Computed properties of BaCa2Br6 (P-31m)

The starting structure is a calculated one, made by putting other elements into a structure from the Materials Project or the Crystallography Open Database and relaxing it with the learned potential PET-OMat.

Structure relaxed by HSE06 in our DFT code. Relaxed separately: r2SCAN (our DFT code) and the machine-learned potential PET-OMat-S.

Computing times, on virtual CPUs of a shared AMD EPYC server
Method | k-points | One run
HSE06 (our DFT code) | 4×4×4 | 66 s on 2 CPUs
r2SCAN (our DFT code) | 4×4×4 | 38 s on 1 CPU
TPSS (Quantum ESPRESSO) | 4×4×4 | not given
TASK (GPAW) | 4×4×4 | not given
DD-RSH-CAM (VASP) | 2×2×2 | not given
HSE06+BSE (VASP) | 4×4×3 | not given
PET-OMat-S | n/a | under 1 s on 1 CPU
One run is the wall time to compute the 9-atom cell from scratch, at fixed geometry with those k-points, plus any analysis of its bands, orbitals and charges, which differs between methods. One run of DD-RSH-CAM (VASP) leaves out the run for its permittivity. The time of a method with +BSE in its name includes its semilocal bands and screening, but not the run whose gap it borrows.

The formation energy's elemental references include the Br2 molecule.

data_BaCa2Br6
_symmetry_space_group_name_H-M 'P-31m'
_symmetry_Int_Tables_number 162
_cell_length_a 7.473
_cell_length_b 7.473
_cell_length_c 6.97
_cell_angle_alpha 90
_cell_angle_beta 90
_cell_angle_gamma 120
loop_
_atom_site_label
_atom_site_fract_x
_atom_site_fract_y
_atom_site_fract_z
Ca1 0.3333 0.6667 0.5
Br1 0 0.3573 0.2665
Ba1 0 0 0

Ba has 6 Br at 3.25 Å; Ca has 6 Br at 2.90 Å.

Property | HSE06 | r2SCAN | PET-OMat-S
Band gap (eV) | 5.90 | 5.44 | n/a
Formation energy (eV/atom) | −2.341 | −2.489 | −2.243
Volume per atom (Å³) | 37.46 | 36.97 | 38.14
Bulk modulus (GPa) | n/a | n/a | 19
Harmonic-mean hole mass (m_e) | n/a | 2.64 | n/a

In HSE06 the gap is direct. LDA in the program GPAW disagrees on the harmonic-mean hole mass, giving 1.24 m_e. Local-orbital PBEsol in the program SIESTA disagrees on the harmonic-mean hole mass, giving 1.41 m_e. Excitons were added by the Bethe-Salpeter equation (HSE06+BSE, in VASP), on PBEsol bands moved rigidly to the gap of HSE06. The equation's k-mesh and limited bands can put its refractive index 5% off, or 10% near the absorption edge. HSE06's gap is often 1 to 3 eV too narrow in a wide-gap crystal, and about 1 eV in a thin film, which puts the excitons too low by as much, and an index up to 15% too high. In HSE06+BSE, the mean refractive index at 589 nm is 1.91.

At 0 K, HSE06 finds no imaginary vibration at the zone centre, though PBEsol in our DFT code finds a vibration that is very soft or unstable.